Relaxed structures: ZrNb2SiC4

In ZrNb2SiC4, every Nb atom was replaced by Hf or Ta. Each began in the structure of ZrNb2SiC4, and the atoms and the lattice relaxed within its symmetry.

ZrNb2SiC4 (R3m), unstable to distortion according to a learned potential, relaxed in PBEsol (VASP):
{"group": "R3m", "cell": {"a": 3.129, "c": 30.578}, "sites": [["C", "3a", 0, 0, 0.1213], ["C", "3a", 0, 0, 0.383], ["C", "3a", 0, 0, 0.624], ["C", "3a", 0, 0, 0.8728], ["Nb", "3a", 0, 0, 0.2481], ["Nb", "3a", 0, 0, 0.4996], ["Si", "3a", 0, 0, 0.7496], ["Zr", "3a", 0, 0, 0.0016]]}

ZrNb2SiC4 (R3m), unstable to distortion according to a learned potential, relaxed in optPBE-vdW (VASP):
{"group": "R3m", "cell": {"a": 3.166, "c": 30.947}, "sites": [["C", "3a", 0, 0, 0.1272], ["C", "3a", 0, 0, 0.3759], ["C", "3a", 0, 0, 0.6171], ["C", "3a", 0, 0, 0.8786], ["Nb", "3a", 0, 0, 0.5002], ["Nb", "3a", 0, 0, 0.7519], ["Si", "3a", 0, 0, 0.2505], ["Zr", "3a", 0, 0, 0.9986]]}

ZrHf2SiC4 (R3m), unstable to distortion according to a learned potential, relaxed in PBEsol (VASP):
{"group": "R3m", "cell": {"a": 3.2, "c": 30.83}, "sites": [["C", "3a", 0, 0, 0.1275], ["C", "3a", 0, 0, 0.3736], ["C", "3a", 0, 0, 0.6175], ["C", "3a", 0, 0, 0.8812], ["Hf", "3a", 0, 0, 0.5042], ["Hf", "3a", 0, 0, 0.7504], ["Si", "3a", 0, 0, 0.2498], ["Zr", "3a", 0, 0, 0.9958]]}

ZrHf2SiC4 (R3m), unstable to distortion according to a learned potential, relaxed in optPBE-vdW (VASP):
{"group": "R3m", "cell": {"a": 3.237, "c": 31.219}, "sites": [["C", "3a", 0, 0, 0.1188], ["C", "3a", 0, 0, 0.3823], ["C", "3a", 0, 0, 0.6264], ["C", "3a", 0, 0, 0.8725], ["Hf", "3a", 0, 0, 0.2496], ["Hf", "3a", 0, 0, 0.4959], ["Si", "3a", 0, 0, 0.7502], ["Zr", "3a", 0, 0, 0.0041]]}

ZrTa2SiC4 (R3m), unstable to distortion according to a learned potential, relaxed in PBEsol (VASP):
{"group": "R3m", "cell": {"a": 3.124, "c": 30.657}, "sites": [["C", "3a", 0, 0, 0.122], ["C", "3a", 0, 0, 0.3833], ["C", "3a", 0, 0, 0.6235], ["C", "3a", 0, 0, 0.8729], ["Si", "3a", 0, 0, 0.7491], ["Ta", "3a", 0, 0, 0.2485], ["Ta", "3a", 0, 0, 0.4993], ["Zr", "3a", 0, 0, 0.0014]]}

ZrTa2SiC4 (R3m), unstable to distortion according to a learned potential, relaxed in optPBE-vdW (VASP):
{"group": "R3m", "cell": {"a": 3.159, "c": 31.038}, "sites": [["C", "3a", 0, 0, 0.127], ["C", "3a", 0, 0, 0.3765], ["C", "3a", 0, 0, 0.6167], ["C", "3a", 0, 0, 0.8776], ["Si", "3a", 0, 0, 0.2512], ["Ta", "3a", 0, 0, 0.5006], ["Ta", "3a", 0, 0, 0.7515], ["Zr", "3a", 0, 0, 0.999]]}

ZrHf2SiC4 (R3m), held on the lattice of ZrNb2SiC4, relaxed in r2SCAN (VASP):
{"group": "R3m", "cell": {"a": 3.151, "c": 30.741}, "sites": [["C", "3a", 0, 0, 0.1185], ["C", "3a", 0, 0, 0.3828], ["C", "3a", 0, 0, 0.6264], ["C", "3a", 0, 0, 0.8724], ["Hf", "3a", 0, 0, 0.2495], ["Hf", "3a", 0, 0, 0.4956], ["Si", "3a", 0, 0, 0.7503], ["Zr", "3a", 0, 0, 0.0045]]}

ZrHf2SiC4 (R3m), held on the lattice of ZrNb2SiC4, relaxed in PBEsol (VASP):
{"group": "R3m", "cell": {"a": 3.129, "c": 30.578}, "sites": [["C", "3a", 0, 0, 0.1183], ["C", "3a", 0, 0, 0.3828], ["C", "3a", 0, 0, 0.6265], ["C", "3a", 0, 0, 0.8724], ["Hf", "3a", 0, 0, 0.2496], ["Hf", "3a", 0, 0, 0.4956], ["Si", "3a", 0, 0, 0.7502], ["Zr", "3a", 0, 0, 0.0045]]}

ZrHf2SiC4 (R3m), held on the lattice of ZrNb2SiC4, relaxed in optPBE-vdW (VASP):
{"group": "R3m", "cell": {"a": 3.166, "c": 30.947}, "sites": [["C", "3a", 0, 0, 0.1276], ["C", "3a", 0, 0, 0.3735], ["C", "3a", 0, 0, 0.6172], ["C", "3a", 0, 0, 0.8816], ["Hf", "3a", 0, 0, 0.5043], ["Hf", "3a", 0, 0, 0.7504], ["Si", "3a", 0, 0, 0.2498], ["Zr", "3a", 0, 0, 0.9956]]}
